Relaxed structures: Cd2HgS2Se

In Cd2HgS2Se, one Cd atom in 8 (next to 3 S and 1 Se) was replaced by Mn, In or Bi. All runs used one cell of 24 atoms, in which the atoms and the lattice relaxed.

Cd2HgS2Se (P3m1), relaxed in r2SCAN (VASP):
{"group": "P3m1", "cell": {"a": 4.233, "c": 10.377}, "sites": [["Cd", "1a", 0, 0, 0.9894], ["Cd", "1b", "1/3", "2/3", 0.6664], ["Hg", "1c", "2/3", "1/3", 0.3443], ["S", "1b", "1/3", "2/3", 0.913], ["S", "1c", "2/3", "1/3", 0.5911], ["Se", "1a", 0, 0, 0.2458]]}

Mn substituting for Cd (next to 3 S and 1 Se) in Cd2HgS2Se (P3m1), 1 in 8, spin-polarized, relaxed in r2SCAN (VASP):
{"group": "P3m1", "cell": {"a": 8.429, "c": 10.337}, "sites": [["Cd", "1c", "2/3", "1/3", 0.3363], ["Cd", "3d", 0.0007, 0.5003, 0.0103], ["Cd", "3d", 0.1653, 0.3305, 0.3304], ["Hg", "1b", "1/3", "2/3", 0.649], ["Hg", "3d", 0.3288, 0.1644, 0.659], ["Mn", "1a", 0, 0, 0.015], ["S", "1b", "1/3", "2/3", 0.4024], ["S", "1c", "2/3", "1/3", 0.0887], ["S", "3d", 0.1611, 0.3221, 0.0827], ["S", "3d", 0.3322, 0.1661, 0.4111], ["Se", "1a", 0, 0, 0.7678], ["Se", "3d", 0.002, 0.501, 0.7535]]}

Mn substituting for Cd (next to 3 S and 1 Se) in Cd2HgS2Se (P3m1), 1 in 8, spin-polarized, relaxed in PBEsol (VASP):
{"group": "P3m1", "cell": {"a": 8.351, "c": 10.244}, "sites": [["Cd", "1c", "2/3", "1/3", 0.3369], ["Cd", "3d", 0.0007, 0.5003, 0.0107], ["Cd", "3d", 0.165, 0.3299, 0.3292], ["Hg", "1b", "1/3", "2/3", 0.6473], ["Hg", "3d", 0.3278, 0.1639, 0.6593], ["Mn", "1a", 0, 0, 0.0164], ["S", "1b", "1/3", "2/3", 0.4009], ["S", "1c", "2/3", "1/3", 0.0892], ["S", "3d", 0.1596, 0.3192, 0.0813], ["S", "3d", 0.3317, 0.1659, 0.4117], ["Se", "1a", 0, 0, 0.772], ["Se", "3d", 0.0025, 0.5013, 0.7535]]}

In substituting for Cd (next to 3 S and 1 Se) in Cd2HgS2Se (P3m1), 1 in 8, relaxed in r2SCAN (VASP):
{"group": "P3m1", "cell": {"a": 8.5, "c": 10.429}, "sites": [["Cd", "1c", "2/3", "1/3", 0.3358], ["Cd", "3d", 0.1649, 0.3299, 0.3364], ["Cd", "3d", 0.5018, 0.0036, 0.0087], ["Hg", "1b", "1/3", "2/3", 0.6466], ["Hg", "3d", 0.3406, 0.1703, 0.6583], ["In", "1a", 0, 0, 0.0063], ["S", "1b", "1/3", "2/3", 0.4015], ["S", "1c", "2/3", "1/3", 0.0892], ["S", "3d", 0.1642, 0.3283, 0.0867], ["S", "3d", 0.3335, 0.1668, 0.4106], ["Se", "1a", 0, 0, 0.7545], ["Se", "3d", 0.0048, 0.5024, 0.7547]]}

In substituting for Cd (next to 3 S and 1 Se) in Cd2HgS2Se (P3m1), 1 in 8, relaxed in PBEsol (VASP):
{"group": "P3m1", "cell": {"a": 8.431, "c": 10.342}, "sites": [["Cd", "1c", "2/3", "1/3", 0.3357], ["Cd", "3d", 0.1651, 0.3302, 0.3363], ["Cd", "3d", 0.5019, 0.0037, 0.0089], ["Hg", "1b", "1/3", "2/3", 0.6475], ["Hg", "3d", 0.3402, 0.1701, 0.6578], ["In", "1a", 0, 0, 0.0065], ["S", "1b", "1/3", "2/3", 0.4028], ["S", "1c", "2/3", "1/3", 0.0892], ["S", "3d", 0.1652, 0.3303, 0.087], ["S", "3d", 0.3335, 0.1668, 0.4107], ["Se", "1a", 0, 0, 0.7526], ["Se", "3d", 0.0044, 0.5022, 0.7545]]}

Bi substituting for Cd (next to 3 S and 1 Se) in Cd2HgS2Se (P3m1), 1 in 8, relaxed in r2SCAN (VASP):
{"group": "P3m1", "cell": {"a": 8.591, "c": 10.437}, "sites": [["Bi", "1a", 0, 0, 0.0166], ["Cd", "1c", "2/3", "1/3", 0.3356], ["Cd", "3d", 0.168, 0.3361, 0.3406], ["Cd", "3d", 0.504, 0.008, 0.0049], ["Hg", "1b", "1/3", "2/3", 0.6589], ["Hg", "3d", 0.3414, 0.1707, 0.6535], ["S", "1b", "1/3", "2/3", 0.4103], ["S", "1c", "2/3", "1/3", 0.0882], ["S", "3d", 0.177, 0.3541, 0.0904], ["S", "3d", 0.3325, 0.1663, 0.4058], ["Se", "1a", 0, 0, 0.7494], ["Se", "3d", 0.0002, 0.5001, 0.7518]]}

Bi substituting for Cd (next to 3 S and 1 Se) in Cd2HgS2Se (P3m1), 1 in 8, relaxed in PBEsol (VASP):
{"group": "P3m1", "cell": {"a": 8.512, "c": 10.364}, "sites": [["Bi", "1a", 0, 0, 0.0137], ["Cd", "1c", "2/3", "1/3", 0.3356], ["Cd", "3d", 0.1674, 0.3348, 0.3406], ["Cd", "3d", 0.504, 0.008, 0.0056], ["Hg", "1b", "1/3", "2/3", 0.6559], ["Hg", "3d", 0.3428, 0.1714, 0.654], ["S", "1b", "1/3", "2/3", 0.4092], ["S", "1c", "2/3", "1/3", 0.0888], ["S", "3d", 0.177, 0.3541, 0.0911], ["S", "3d", 0.333, 0.1665, 0.4071], ["Se", "1a", 0, 0, 0.7449], ["Se", "3d", 0.0015, 0.5007, 0.7523]]}
